Relaxed structures: Pd2GeSi

Films of Pd2GeSi with (100) faces were cut to different thicknesses. Each has the bulk's composition, and bare surfaces. Indices refer to the conventional cell of the ordered crystal (Pmn21). The in-plane lattice was held at the bulk's, and all atoms relaxed.

Pd2GeSi (Pmn21), relaxed in PBEsol (Quantum ESPRESSO):
{"group": "Pmn2_1", "cell": {"a": 3.429, "b": 5.736, "c": 6.177}, "sites": [["Ge", "2a", 0, 0.4328, 0.073], ["Pd", "2a", 0, 0.244, 0.6907], ["Pd", "2a", 0, 0.7664, 0.811], ["Si", "2a", 0, 0.9319, 0.4253]]}

The (100) surface of Pd2GeSi (Pmn21), 3.4 Å film, relaxed in PBEsol (Quantum ESPRESSO):
8
Lattice="5.7353 0 0 0 6.1772 0 0 0 14.7176" pbc="T T F"
Ge 2.486 2.755 6.156
Pd 4.263 4.42 6.642
Pd 1.571 5.051 6.897
Si 5.393 0.129 7.291
Si 0.342 3.217 7.427
Pd 4.164 1.963 7.821
Pd 1.473 1.331 8.076
Ge 3.249 5.843 8.562

The (100) surface of Pd2GeSi (Pmn21), 5.2 Å film, relaxed in PBEsol (Quantum ESPRESSO):
12
Lattice="5.7353 0 0 0 6.1772 0 0 0 16.4353" pbc="T T F"
Ge 2.471 2.743 6.562
Si 5.338 0.3 6.684
Pd 4.405 4.285 6.66
Pd 1.447 4.993 6.689
Pd 1.342 1.219 8.218
Pd 4.321 1.913 8.218
Si 0.361 3.519 8.218
Ge 3.215 5.771 8.218
Pd 1.447 4.993 9.746
Si 5.338 0.3 9.752
Pd 4.405 4.285 9.775
Ge 2.471 2.743 9.873

The (100) surface of Pd2GeSi (Pmn21), 6.9 Å film, relaxed in PBEsol (Quantum ESPRESSO):
16
Lattice="5.7353 0 0 0 6.1772 0 0 0 18.1529" pbc="T T F"
Ge 2.468 2.691 6.506
Si 5.337 0.308 6.719
Pd 4.373 4.292 6.696
Pd 1.445 4.997 6.698
Pd 4.321 1.907 8.226
Si 0.378 3.516 8.161
Ge 3.204 5.783 8.221
Pd 1.33 1.216 8.259
Ge 2.532 2.694 9.932
Pd 4.406 4.305 9.893
Pd 1.415 4.996 9.927
Si 5.357 0.427 9.992
Si 0.398 3.396 11.433
Pd 1.362 1.204 11.457
Pd 4.291 1.908 11.455
Ge 3.267 5.779 11.647
